ScTaPt2 (Amm2)

The starting structure is that of ZrSi (Cmcm), with Zr replaced by equal parts of Sc and Ta and Si replaced by Pt in one ordered arrangement.

The geometry is from PBEsol (Quantum ESPRESSO, 50 Ry cutoff) under symmetry constraints.

Computing times, on virtual CPUs of a shared server
Method | k-points | One run
PBEsol (Quantum ESPRESSO) | 9×14×14 | 4.5 min on 8 CPUs
One run is the wall time to compute the 4-atom cell from scratch, at fixed geometry with those k-points, plus any analysis of its bands, orbitals and charges, which differs between methods.

The density of states is a broadened average over interpolated bands, and can be 20% or more from the value at the Fermi level itself. The Fermi velocity is from interpolated bands, which at times puts it 10 to 20% too low.

Property | PBEsol
Formation energy (eV/atom) | −0.873
Volume per atom (Å³) | 16.78
Density of states at E_F (states/eV per atom) | 0.63
Mean Fermi velocity (10⁵ m/s) | 3.3

It has no band gap in PBEsol. The machine-learned potential PET-OMat-S has no result, as it relaxes the parent to another structure.

The crystal is orthorhombic, Amm2 (No. 38), with a = 4.535 Å, b = 2.892 Å, c = 10.238 Å. Its sites are Sc 2b (1/2, 0, 0.3523); Ta 2a (0, 0, 0.6499); Pt 2a (0, 0, 0.9093), 2b (1/2, 0, 0.0885).